Relaxed structures: Sr2HfSnSe6

In Sr2HfSnSe6 at 2.5 GPa, every Sr atom was replaced by Ba or Pb. Each began in the structure of Sr2HfSnSe6, and the atoms and the lattice relaxed at 2.5 GPa within its symmetry.

Ba2HfSnSe6 (P4/mmm), at 2.5 GPa, relaxed in PBEsol (VASP):
{"group": "P4/mmm", "cell": {"a": 7.305, "c": 5.144}, "sites": [["Ba", "2e", 0, 0.5, 0.5], ["Hf", "1a", 0, 0, 0], ["Se", "1b", 0, 0, 0.5], ["Se", "1d", 0.5, 0.5, 0.5], ["Se", "4j", 0.2474, 0.2474, 0], ["Sn", "1c", 0.5, 0.5, 0]]}

Pb2HfSnSe6 (P4/mmm), at 2.5 GPa, relaxed in PBEsol (VASP):
{"group": "P4/mmm", "cell": {"a": 7.225, "c": 5.084}, "sites": [["Hf", "1a", 0, 0, 0], ["Pb", "2e", 0, 0.5, 0.5], ["Se", "1b", 0, 0, 0.5], ["Se", "1d", 0.5, 0.5, 0.5], ["Se", "4j", 0.2478, 0.2478, 0], ["Sn", "1c", 0.5, 0.5, 0]]}
